Relaxed structures: Sn2Si3

In Sn2Si3, a fraction x of the Si atoms was replaced by Ge. Every composition used one cell of 10 atoms with 6 of these sites, and the atoms and the lattice relaxed.

Sn2Si3 (R3m), relaxed in r2SCAN (our DFT code):
{"group": "R3m", "cell": {"a": 4.174, "c": 51.144}, "sites": [["Si", "3a", 0, 0, 0.0981], ["Si", "3a", 0, 0, 0.2483], ["Si", "3a", 0, 0, 0.6504], ["Si", "3a", 0, 0, 0.6962], ["Si", "3a", 0, 0, 0.8555], ["Si", "3a", 0, 0, 0.9015], ["Sn", "3a", 0, 0, 0.0472], ["Sn", "3a", 0, 0, 0.2993], ["Sn", "3a", 0, 0, 0.4491], ["Sn", "3a", 0, 0, 0.5045]]}

Sn2Si3 (R3m), relaxed in rev-vdW-DF2 (VASP):
{"group": "R3m", "cell": {"a": 4.197, "c": 51.41}, "sites": [["Si", "3a", 0, 0, 0.0983], ["Si", "3a", 0, 0, 0.1442], ["Si", "3a", 0, 0, 0.304], ["Si", "3a", 0, 0, 0.3497], ["Si", "3a", 0, 0, 0.752], ["Si", "3a", 0, 0, 0.9019], ["Sn", "3a", 0, 0, 0.4954], ["Sn", "3a", 0, 0, 0.5507], ["Sn", "3a", 0, 0, 0.7009], ["Sn", "3a", 0, 0, 0.9528]]}

Sn2Si3 (R3m), relaxed in BEEF-vdW (VASP):
{"group": "R3m", "cell": {"a": 4.217, "c": 51.695}, "sites": [["Si", "3a", 0, 0, 0.0983], ["Si", "3a", 0, 0, 0.144], ["Si", "3a", 0, 0, 0.3042], ["Si", "3a", 0, 0, 0.3496], ["Si", "3a", 0, 0, 0.7519], ["Si", "3a", 0, 0, 0.9021], ["Sn", "3a", 0, 0, 0.4951], ["Sn", "3a", 0, 0, 0.5509], ["Sn", "3a", 0, 0, 0.7008], ["Sn", "3a", 0, 0, 0.953]]}

Sn2Si3 (R3m), relaxed in r2SCAN+SOC (our DFT code):
{"group": "R3m", "cell": {"a": 4.173, "c": 51.127}, "sites": [["Si", "3a", 0, 0, 0.0981], ["Si", "3a", 0, 0, 0.2482], ["Si", "3a", 0, 0, 0.6504], ["Si", "3a", 0, 0, 0.6962], ["Si", "3a", 0, 0, 0.8555], ["Si", "3a", 0, 0, 0.9015], ["Sn", "3a", 0, 0, 0.0473], ["Sn", "3a", 0, 0, 0.2993], ["Sn", "3a", 0, 0, 0.4491], ["Sn", "3a", 0, 0, 0.5045]]}

Sn2Si3 (R3m), relaxed in HSE06 (our DFT code):
{"group": "R3m", "cell": {"a": 4.167, "c": 51.075}, "sites": [["Si", "3a", 0, 0, 0.0985], ["Si", "3a", 0, 0, 0.1445], ["Si", "3a", 0, 0, 0.3038], ["Si", "3a", 0, 0, 0.3496], ["Si", "3a", 0, 0, 0.7517], ["Si", "3a", 0, 0, 0.9019], ["Sn", "3a", 0, 0, 0.4956], ["Sn", "3a", 0, 0, 0.5509], ["Sn", "3a", 0, 0, 0.7007], ["Sn", "3a", 0, 0, 0.9528]]}

Sn2Si2Ge (R3m), relaxed in r2SCAN (our DFT code):
{"group": "R3m", "cell": {"a": 4.203, "c": 51.58}, "sites": [["Ge", "3a", 0, 0, 0.6961], ["Ge", "3a", 0, 0, 0.8556], ["Si", "3a", 0, 0, 0.0982], ["Si", "3a", 0, 0, 0.2484], ["Si", "3a", 0, 0, 0.6498], ["Si", "3a", 0, 0, 0.9021], ["Sn", "3a", 0, 0, 0.0479], ["Sn", "3a", 0, 0, 0.2991], ["Sn", "3a", 0, 0, 0.4489], ["Sn", "3a", 0, 0, 0.5039]]}

Sn2Si2Ge (R3m), relaxed in PBEsol (our DFT code):
{"group": "R3m", "cell": {"a": 4.19, "c": 51.433}, "sites": [["Ge", "3a", 0, 0, 0.6961], ["Ge", "3a", 0, 0, 0.8556], ["Si", "3a", 0, 0, 0.0983], ["Si", "3a", 0, 0, 0.2483], ["Si", "3a", 0, 0, 0.6497], ["Si", "3a", 0, 0, 0.9023], ["Sn", "3a", 0, 0, 0.048], ["Sn", "3a", 0, 0, 0.299], ["Sn", "3a", 0, 0, 0.449], ["Sn", "3a", 0, 0, 0.5039]]}

Sn2Si2Ge (R3m), relaxed in rev-vdW-DF2 (VASP):
{"group": "R3m", "cell": {"a": 4.231, "c": 51.997}, "sites": [["Ge", "3a", 0, 0, 0.1443], ["Ge", "3a", 0, 0, 0.3039], ["Si", "3a", 0, 0, 0.0977], ["Si", "3a", 0, 0, 0.3504], ["Si", "3a", 0, 0, 0.7517], ["Si", "3a", 0, 0, 0.9017], ["Sn", "3a", 0, 0, 0.4962], ["Sn", "3a", 0, 0, 0.551], ["Sn", "3a", 0, 0, 0.701], ["Sn", "3a", 0, 0, 0.952]]}

Sn2Si2Ge (R3m), relaxed in r2SCAN+SOC (our DFT code):
{"group": "R3m", "cell": {"a": 4.201, "c": 51.568}, "sites": [["Ge", "3a", 0, 0, 0.6961], ["Ge", "3a", 0, 0, 0.8556], ["Si", "3a", 0, 0, 0.0983], ["Si", "3a", 0, 0, 0.2484], ["Si", "3a", 0, 0, 0.6498], ["Si", "3a", 0, 0, 0.9021], ["Sn", "3a", 0, 0, 0.0479], ["Sn", "3a", 0, 0, 0.2991], ["Sn", "3a", 0, 0, 0.4489], ["Sn", "3a", 0, 0, 0.5039]]}

Sn2Si2Ge (R3m), relaxed in HSE06 (our DFT code):
{"group": "R3m", "cell": {"a": 4.198, "c": 51.551}, "sites": [["Ge", "3a", 0, 0, 0.1446], ["Ge", "3a", 0, 0, 0.3038], ["Si", "3a", 0, 0, 0.0979], ["Si", "3a", 0, 0, 0.3502], ["Si", "3a", 0, 0, 0.7514], ["Si", "3a", 0, 0, 0.9018], ["Sn", "3a", 0, 0, 0.4963], ["Sn", "3a", 0, 0, 0.5511], ["Sn", "3a", 0, 0, 0.7008], ["Sn", "3a", 0, 0, 0.9521]]}

Sn2SiGe2 (R3m), relaxed in r2SCAN (our DFT code):
{"group": "R3m", "cell": {"a": 4.237, "c": 51.935}, "sites": [["Ge", "3a", 0, 0, 0.1446], ["Ge", "3a", 0, 0, 0.304], ["Ge", "3a", 0, 0, 0.7517], ["Ge", "3a", 0, 0, 0.9018], ["Si", "3a", 0, 0, 0.0984], ["Si", "3a", 0, 0, 0.3501], ["Sn", "3a", 0, 0, 0.4959], ["Sn", "3a", 0, 0, 0.5505], ["Sn", "3a", 0, 0, 0.7004], ["Sn", "3a", 0, 0, 0.9527]]}

Sn2SiGe2 (R3m), relaxed in PBEsol (our DFT code):
{"group": "R3m", "cell": {"a": 4.227, "c": 51.815}, "sites": [["Ge", "3a", 0, 0, 0.1446], ["Ge", "3a", 0, 0, 0.304], ["Ge", "3a", 0, 0, 0.7517], ["Ge", "3a", 0, 0, 0.9018], ["Si", "3a", 0, 0, 0.0983], ["Si", "3a", 0, 0, 0.3502], ["Sn", "3a", 0, 0, 0.4959], ["Sn", "3a", 0, 0, 0.5504], ["Sn", "3a", 0, 0, 0.7004], ["Sn", "3a", 0, 0, 0.9527]]}

Sn2SiGe2 (R3m), relaxed in rev-vdW-DF2 (VASP):
{"group": "R3m", "cell": {"a": 4.276, "c": 52.445}, "sites": [["Ge", "3a", 0, 0, 0.1446], ["Ge", "3a", 0, 0, 0.3041], ["Ge", "3a", 0, 0, 0.7517], ["Ge", "3a", 0, 0, 0.9018], ["Si", "3a", 0, 0, 0.0983], ["Si", "3a", 0, 0, 0.3503], ["Sn", "3a", 0, 0, 0.4959], ["Sn", "3a", 0, 0, 0.5503], ["Sn", "3a", 0, 0, 0.7004], ["Sn", "3a", 0, 0, 0.9527]]}

Sn2SiGe2 (R3m), relaxed in BEEF-vdW (VASP):
{"group": "R3m", "cell": {"a": 4.312, "c": 52.889}, "sites": [["Ge", "3a", 0, 0, 0.0981], ["Ge", "3a", 0, 0, 0.2484], ["Ge", "3a", 0, 0, 0.6957], ["Ge", "3a", 0, 0, 0.8556], ["Si", "3a", 0, 0, 0.6498], ["Si", "3a", 0, 0, 0.9016], ["Sn", "3a", 0, 0, 0.0471], ["Sn", "3a", 0, 0, 0.2997], ["Sn", "3a", 0, 0, 0.4496], ["Sn", "3a", 0, 0, 0.5043]]}

Sn2SiGe2 (R3m), relaxed in r2SCAN+SOC (our DFT code):
{"group": "R3m", "cell": {"a": 4.236, "c": 51.923}, "sites": [["Ge", "3a", 0, 0, 0.0982], ["Ge", "3a", 0, 0, 0.2484], ["Ge", "3a", 0, 0, 0.696], ["Ge", "3a", 0, 0, 0.8554], ["Si", "3a", 0, 0, 0.6499], ["Si", "3a", 0, 0, 0.9016], ["Sn", "3a", 0, 0, 0.0473], ["Sn", "3a", 0, 0, 0.2997], ["Sn", "3a", 0, 0, 0.4495], ["Sn", "3a", 0, 0, 0.5041]]}

Sn2SiGe2 (R3m), relaxed in HSE06 (our DFT code):
{"group": "R3m", "cell": {"a": 4.236, "c": 51.919}, "sites": [["Ge", "3a", 0, 0, 0.1447], ["Ge", "3a", 0, 0, 0.3039], ["Ge", "3a", 0, 0, 0.7516], ["Ge", "3a", 0, 0, 0.9018], ["Si", "3a", 0, 0, 0.0984], ["Si", "3a", 0, 0, 0.3502], ["Sn", "3a", 0, 0, 0.496], ["Sn", "3a", 0, 0, 0.5505], ["Sn", "3a", 0, 0, 0.7003], ["Sn", "3a", 0, 0, 0.9527]]}

Sn4SiGe5 (R3m), relaxed in r2SCAN (our DFT code):
{"group": "R3m", "cell": {"a": 4.254, "c": 52.158}, "sites": [["Ge", "3a", 0, 0, 0.1448], ["Ge", "3a", 0, 0, 0.3031], ["Ge", "3a", 0, 0, 0.3501], ["Ge", "3a", 0, 0, 0.7522], ["Ge", "3a", 0, 0, 0.9014], ["Si", "3a", 0, 0, 0.0988], ["Sn", "3a", 0, 0, 0.4959], ["Sn", "3a", 0, 0, 0.5503], ["Sn", "3a", 0, 0, 0.7011], ["Sn", "3a", 0, 0, 0.9521]]}

Sn4SiGe5 (R3m), relaxed in PBEsol (our DFT code):
{"group": "R3m", "cell": {"a": 4.244, "c": 52.083}, "sites": [["Ge", "3a", 0, 0, 0.1448], ["Ge", "3a", 0, 0, 0.3031], ["Ge", "3a", 0, 0, 0.3502], ["Ge", "3a", 0, 0, 0.7524], ["Ge", "3a", 0, 0, 0.9013], ["Si", "3a", 0, 0, 0.0988], ["Sn", "3a", 0, 0, 0.4959], ["Sn", "3a", 0, 0, 0.5502], ["Sn", "3a", 0, 0, 0.7013], ["Sn", "3a", 0, 0, 0.952]]}

Sn4SiGe5 (R3m), relaxed in rev-vdW-DF2 (VASP):
{"group": "R3m", "cell": {"a": 4.296, "c": 52.76}, "sites": [["Ge", "3a", 0, 0, 0.1449], ["Ge", "3a", 0, 0, 0.3031], ["Ge", "3a", 0, 0, 0.3502], ["Ge", "3a", 0, 0, 0.7524], ["Ge", "3a", 0, 0, 0.9012], ["Si", "3a", 0, 0, 0.0989], ["Sn", "3a", 0, 0, 0.4959], ["Sn", "3a", 0, 0, 0.5501], ["Sn", "3a", 0, 0, 0.7014], ["Sn", "3a", 0, 0, 0.9519]]}

Sn4SiGe5 (R3m), relaxed in r2SCAN+SOC (our DFT code):
{"group": "R3m", "cell": {"a": 4.253, "c": 52.146}, "sites": [["Ge", "3a", 0, 0, 0.1449], ["Ge", "3a", 0, 0, 0.3031], ["Ge", "3a", 0, 0, 0.3501], ["Ge", "3a", 0, 0, 0.7522], ["Ge", "3a", 0, 0, 0.9014], ["Si", "3a", 0, 0, 0.0988], ["Sn", "3a", 0, 0, 0.4959], ["Sn", "3a", 0, 0, 0.5503], ["Sn", "3a", 0, 0, 0.7011], ["Sn", "3a", 0, 0, 0.9521]]}

Sn4SiGe5 (R3m), relaxed in HSE06 (our DFT code):
{"group": "R3m", "cell": {"a": 4.254, "c": 52.151}, "sites": [["Ge", "3a", 0, 0, 0.1449], ["Ge", "3a", 0, 0, 0.303], ["Ge", "3a", 0, 0, 0.3502], ["Ge", "3a", 0, 0, 0.7522], ["Ge", "3a", 0, 0, 0.9013], ["Si", "3a", 0, 0, 0.0989], ["Sn", "3a", 0, 0, 0.496], ["Sn", "3a", 0, 0, 0.5503], ["Sn", "3a", 0, 0, 0.7012], ["Sn", "3a", 0, 0, 0.9521]]}

Sn2Ge3 (R3m), relaxed in r2SCAN (our DFT code):
{"group": "R3m", "cell": {"a": 4.276, "c": 52.371}, "sites": [["Ge", "3a", 0, 0, 0.0987], ["Ge", "3a", 0, 0, 0.1458], ["Ge", "3a", 0, 0, 0.3029], ["Ge", "3a", 0, 0, 0.3498], ["Ge", "3a", 0, 0, 0.7513], ["Ge", "3a", 0, 0, 0.9016], ["Sn", "3a", 0, 0, 0.4965], ["Sn", "3a", 0, 0, 0.5507], ["Sn", "3a", 0, 0, 0.7005], ["Sn", "3a", 0, 0, 0.9522]]}

Sn2Ge3 (R3m), relaxed in PBEsol (our DFT code):
{"group": "R3m", "cell": {"a": 4.266, "c": 52.309}, "sites": [["Ge", "3a", 0, 0, 0.0985], ["Ge", "3a", 0, 0, 0.2485], ["Ge", "3a", 0, 0, 0.6502], ["Ge", "3a", 0, 0, 0.6971], ["Ge", "3a", 0, 0, 0.8542], ["Ge", "3a", 0, 0, 0.9013], ["Sn", "3a", 0, 0, 0.048], ["Sn", "3a", 0, 0, 0.2993], ["Sn", "3a", 0, 0, 0.4494], ["Sn", "3a", 0, 0, 0.5035]]}

Sn2Ge3 (R3m), relaxed in rev-vdW-DF2 (VASP):
{"group": "R3m", "cell": {"a": 4.322, "c": 53.026}, "sites": [["Ge", "3a", 0, 0, 0.0985], ["Ge", "3a", 0, 0, 0.2486], ["Ge", "3a", 0, 0, 0.6502], ["Ge", "3a", 0, 0, 0.6972], ["Ge", "3a", 0, 0, 0.8541], ["Ge", "3a", 0, 0, 0.9013], ["Sn", "3a", 0, 0, 0.0481], ["Sn", "3a", 0, 0, 0.2993], ["Sn", "3a", 0, 0, 0.4494], ["Sn", "3a", 0, 0, 0.5034]]}

Sn2Ge3 (R3m), relaxed in BEEF-vdW (VASP):
{"group": "R3m", "cell": {"a": 4.368, "c": 53.55}, "sites": [["Ge", "3a", 0, 0, 0.0984], ["Ge", "3a", 0, 0, 0.2486], ["Ge", "3a", 0, 0, 0.6503], ["Ge", "3a", 0, 0, 0.6971], ["Ge", "3a", 0, 0, 0.8542], ["Ge", "3a", 0, 0, 0.9013], ["Sn", "3a", 0, 0, 0.0479], ["Sn", "3a", 0, 0, 0.2994], ["Sn", "3a", 0, 0, 0.4493], ["Sn", "3a", 0, 0, 0.5035]]}

Sn2Ge3 (R3m), relaxed in r2SCAN+SOC (our DFT code):
{"group": "R3m", "cell": {"a": 4.275, "c": 52.359}, "sites": [["Ge", "3a", 0, 0, 0.0984], ["Ge", "3a", 0, 0, 0.2487], ["Ge", "3a", 0, 0, 0.6502], ["Ge", "3a", 0, 0, 0.6971], ["Ge", "3a", 0, 0, 0.8542], ["Ge", "3a", 0, 0, 0.9013], ["Sn", "3a", 0, 0, 0.0478], ["Sn", "3a", 0, 0, 0.2995], ["Sn", "3a", 0, 0, 0.4493], ["Sn", "3a", 0, 0, 0.5035]]}

Sn2Ge3 (R3m), relaxed in HSE06 (our DFT code):
{"group": "R3m", "cell": {"a": 4.276, "c": 52.375}, "sites": [["Ge", "3a", 0, 0, 0.0985], ["Ge", "3a", 0, 0, 0.2487], ["Ge", "3a", 0, 0, 0.6502], ["Ge", "3a", 0, 0, 0.6972], ["Ge", "3a", 0, 0, 0.8541], ["Ge", "3a", 0, 0, 0.9013], ["Sn", "3a", 0, 0, 0.0479], ["Sn", "3a", 0, 0, 0.2995], ["Sn", "3a", 0, 0, 0.4493], ["Sn", "3a", 0, 0, 0.5034]]}
